Crystal record: Hf3ZrPd2 (P4mm)

The starting structure is a calculated one from the Open Quantum Materials Database.

Method
The geometry is from r2SCAN (our DFT code, 500 eV cutoff) under symmetry constraints. Values from PBEsol (our DFT code) follow a separate relaxation.

Computing times, on virtual CPUs of a shared AMD EPYC server
Method | k-points | One run
r2SCAN (our DFT code) | 12×12×4 | 1.7 min on 1 CPU
PBEsol (our DFT code) | 12×12×4 | 75 s on 1 CPU
r2SCAN+rVV10 (our DFT code) | 12×12×4 | 62 s on 1 CPU
mBEEF (VASP) | 12×12×4 | not given
HSE06 (our DFT code) | 10×10×3 | 81 s on 6 CPUs
PBEsol+DMFT (w2dynamics) | 12×12×4 | not given
One run is the wall time to compute the 6-atom cell from scratch, at fixed geometry with those k-points, plus any analysis of its bands, orbitals and charges, which differs between methods. DMFT's k-points and times are for primitive cells, which can have fewer atoms, and one run covers its bands and all the iterations of its loop.

The plasma energy is the unscreened one, from the bands' slopes on the Fermi surface, which was sampled on a fine grid of its own, and not on the k-mesh. It is not the plasmon's energy, which is shifted by transitions between bands. Among metals that have been measured, Drude fits to optical data mostly come within 10% of such values for simple and noble metals. They are up to about 40% lower for transition metals and their compounds, and lower still for strongly correlated ones. The mean over directions is a root mean square. Spin-orbit coupling can matter with Hf: in tests on metals with 5d elements, it lowered the plasma energy by 5% typically and 17% at most. The resistivity is only the part that phonons cause in a perfect, ordered crystal, by the Boltzmann equation with harmonic phonons and no thermal expansion. In tests, half of 74 compounds measured 1.1 to 2 times r2SCAN's value, or 1.2 to 2.1 times PBEsol's, in part from their defects. A quarter measured more, carbides often several times as much, and a few about a third less than was computed. Spin-orbit coupling is left out, and can matter with Hf: in tests with Ta, W, Re, Ir and Pt, leaving it out put the resistivity 4 to 36% low. The mean over directions is the inverse of the mean conductivity, and is near a polycrystal's value.

Structure
The crystal is tetragonal (P4mm). Its primitive cell in POSCAR format:
Hf3ZrPd2
1.0
3.2796 0 0
0 3.2796 0
0 0 10.8602
Zr Pd Hf
1 2 3
Direct
0.5 0.5 0.8143
0 0 0.6497
0.5 0.5 0.1552
0 0 0.0006
0 0 0.3133
0.5 0.5 0.496

Properties
Formation energy (eV/atom): r2SCAN gives −0.514, PBEsol gives −0.513
Volume per atom (Å³): r2SCAN gives 19.47, PBEsol gives 18.96
Resistivity from phonons at 300 K (mean over directions), in μΩ cm: r2SCAN gives 20.9, PBEsol gives 18.4
Drude plasma energy (mean over directions), in eV: r2SCAN gives 4.43, PBEsol gives 4.47

It has no band gap in r2SCAN. It has none in HSE06 either. Dynamical mean-field theory (PBEsol+DMFT in w2dynamics; U = 5.1 eV and J = 0.7 eV on Pd d) describes the paramagnet at 600 K. Such results depend on U and J. The paramagnet is a Fermi liquid. It has a mass enhancement of 1.0 and no large unscreened d moment.

Stability
At 0 K, r2SCAN finds no imaginary vibration in a supercell of 192 atoms.